Relaxed structures: LiPtIn2

In LiPtIn2, every Pt atom was replaced by Rh, Pd or Ir. Each began in the structure of LiPtIn2, and the atoms and the lattice relaxed within its symmetry.

LiPtIn2 (Fm-3m), relaxed in LDA (GPAW):
{"group": "Fm-3m", "cell": {"a": 6.437}, "sites": [["In", "8c", 0.25, 0.25, 0.25], ["Li", "4a", 0, 0, 0], ["Pt", "4b", 0, 0, 0.5]]}

LiPtIn2 (Fm-3m), relaxed in MS2 (VASP):
{"group": "Fm-3m", "cell": {"a": 6.494}, "sites": [["In", "8c", 0.25, 0.25, 0.25], ["Li", "4a", 0, 0, 0], ["Pt", "4b", 0, 0, 0.5]]}

LiIrIn2 (Fm-3m), relaxed in MS2 (VASP):
{"group": "Fm-3m", "cell": {"a": 6.435}, "sites": [["In", "8c", 0.25, 0.25, 0.25], ["Ir", "4b", 0, 0, 0.5], ["Li", "4a", 0, 0, 0]]}
